Relaxed structures: Ti2GaN

A uniaxial stress strained Ti2GaN along [0001]. Positive strain is tensile. The atoms and the rest of the lattice relaxed, so that the only stress is the imposed one.

Ti2GaN (P63/mmc), relaxed in r2SCAN+D3(BJ):
{"group": "P6_3/mmc", "cell": {"a": 2.981, "c": 13.182}, "sites": [["Ga", "2c", "1/3", "2/3", 0.25], ["N", "2a", 0, 0, 0], ["Ti", "4f", "1/3", "2/3", 0.5875]]}

Ti2GaN (P63/mmc), +0.75% uniaxial strain along [0001], relaxed in r2SCAN:
{"group": "P6_3/mmc", "cell": {"a": 2.991, "c": 13.351}, "sites": [["Ga", "2c", "1/3", "2/3", 0.25], ["N", "2a", 0, 0, 0], ["Ti", "4f", "1/3", "2/3", 0.5869]]}

Ti2GaN (P63/mmc), +0.75% uniaxial strain along [0001], relaxed in PBEsol:
{"group": "P6_3/mmc", "cell": {"a": 2.972, "c": 13.281}, "sites": [["Ga", "2c", "1/3", "2/3", 0.25], ["N", "2a", 0, 0, 0], ["Ti", "4f", "1/3", "2/3", 0.5865]]}

Ti2GaN (P63/mmc), +0.75% uniaxial strain along [0001], relaxed in r2SCAN+D3(BJ):
{"group": "P6_3/mmc", "cell": {"a": 2.975, "c": 13.279}, "sites": [["Ga", "2c", "1/3", "2/3", 0.25], ["N", "2a", 0, 0, 0], ["Ti", "4f", "1/3", "2/3", 0.5873]]}

Ti2GaN (P63/mmc), +0.75% uniaxial strain along [0001], relaxed in HSE06:
{"group": "P6_3/mmc", "cell": {"a": 2.971, "c": 13.397}, "sites": [["Ga", "2c", "1/3", "2/3", 0.25], ["N", "2a", 0, 0, 0], ["Ti", "4f", "1/3", "2/3", 0.5861]]}

Ti2GaN (P63/mmc), +1.5% uniaxial strain along [0001], relaxed in r2SCAN:
{"group": "P6_3/mmc", "cell": {"a": 2.986, "c": 13.45}, "sites": [["Ga", "2c", "1/3", "2/3", 0.25], ["N", "2a", 0, 0, 0], ["Ti", "4f", "1/3", "2/3", 0.5867]]}

Ti2GaN (P63/mmc), +1.5% uniaxial strain along [0001], relaxed in PBEsol:
{"group": "P6_3/mmc", "cell": {"a": 2.966, "c": 13.379}, "sites": [["Ga", "2c", "1/3", "2/3", 0.25], ["N", "2a", 0, 0, 0], ["Ti", "4f", "1/3", "2/3", 0.5863]]}

Ti2GaN (P63/mmc), +1.5% uniaxial strain along [0001], relaxed in r2SCAN+D3(BJ):
{"group": "P6_3/mmc", "cell": {"a": 2.97, "c": 13.378}, "sites": [["Ga", "2c", "1/3", "2/3", 0.25], ["N", "2a", 0, 0, 0], ["Ti", "4f", "1/3", "2/3", 0.5871]]}

Ti2GaN (P63/mmc), +1.5% uniaxial strain along [0001], relaxed in HSE06:
{"group": "P6_3/mmc", "cell": {"a": 2.967, "c": 13.497}, "sites": [["Ga", "2c", "1/3", "2/3", 0.25], ["N", "2a", 0, 0, 0], ["Ti", "4f", "1/3", "2/3", 0.5858]]}

Ti2GaN (P63/mmc), +2.25% uniaxial strain along [0001], relaxed in r2SCAN:
{"group": "P6_3/mmc", "cell": {"a": 2.981, "c": 13.549}, "sites": [["Ga", "2c", "1/3", "2/3", 0.25], ["N", "2a", 0, 0, 0], ["Ti", "4f", "1/3", "2/3", 0.5865]]}

Ti2GaN (P63/mmc), +2.25% uniaxial strain along [0001], relaxed in PBEsol:
{"group": "P6_3/mmc", "cell": {"a": 2.961, "c": 13.478}, "sites": [["Ga", "2c", "1/3", "2/3", 0.25], ["N", "2a", 0, 0, 0], ["Ti", "4f", "1/3", "2/3", 0.586]]}

Ti2GaN (P63/mmc), +2.25% uniaxial strain along [0001], relaxed in r2SCAN+D3(BJ):
{"group": "P6_3/mmc", "cell": {"a": 2.965, "c": 13.477}, "sites": [["Ga", "2c", "1/3", "2/3", 0.25], ["N", "2a", 0, 0, 0], ["Ti", "4f", "1/3", "2/3", 0.5869]]}

Ti2GaN (P63/mmc), +2.25% uniaxial strain along [0001], relaxed in HSE06:
{"group": "P6_3/mmc", "cell": {"a": 2.962, "c": 13.597}, "sites": [["Ga", "2c", "1/3", "2/3", 0.25], ["N", "2a", 0, 0, 0], ["Ti", "4f", "1/3", "2/3", 0.5856]]}

Ti2GaN (P63/mmc), +2.25% uniaxial strain along [0001], other dimensions held, relaxed in r2SCAN:
{"group": "P6_3/mmc", "cell": {"a": 2.997, "c": 13.549}, "sites": [["Ga", "2c", "1/3", "2/3", 0.25], ["N", "2a", 0, 0, 0], ["Ti", "4f", "1/3", "2/3", 0.5863]]}

Ti2GaN (P63/mmc), +2.25% uniaxial strain along [0001], other dimensions held, relaxed in PBEsol:
{"group": "P6_3/mmc", "cell": {"a": 2.978, "c": 13.478}, "sites": [["Ga", "2c", "1/3", "2/3", 0.25], ["N", "2a", 0, 0, 0], ["Ti", "4f", "1/3", "2/3", 0.5858]]}

Ti2GaN (P63/mmc), +2.25% uniaxial strain along [0001], other dimensions held, relaxed in r2SCAN+D3(BJ):
{"group": "P6_3/mmc", "cell": {"a": 2.981, "c": 13.477}, "sites": [["Ga", "2c", "1/3", "2/3", 0.25], ["N", "2a", 0, 0, 0], ["Ti", "4f", "1/3", "2/3", 0.5867]]}

Ti2GaN (P63/mmc), +2.25% uniaxial strain along [0001], other dimensions held, relaxed in HSE06:
{"group": "P6_3/mmc", "cell": {"a": 2.977, "c": 13.597}, "sites": [["Ga", "2c", "1/3", "2/3", 0.25], ["N", "2a", 0, 0, 0], ["Ti", "4f", "1/3", "2/3", 0.5854]]}
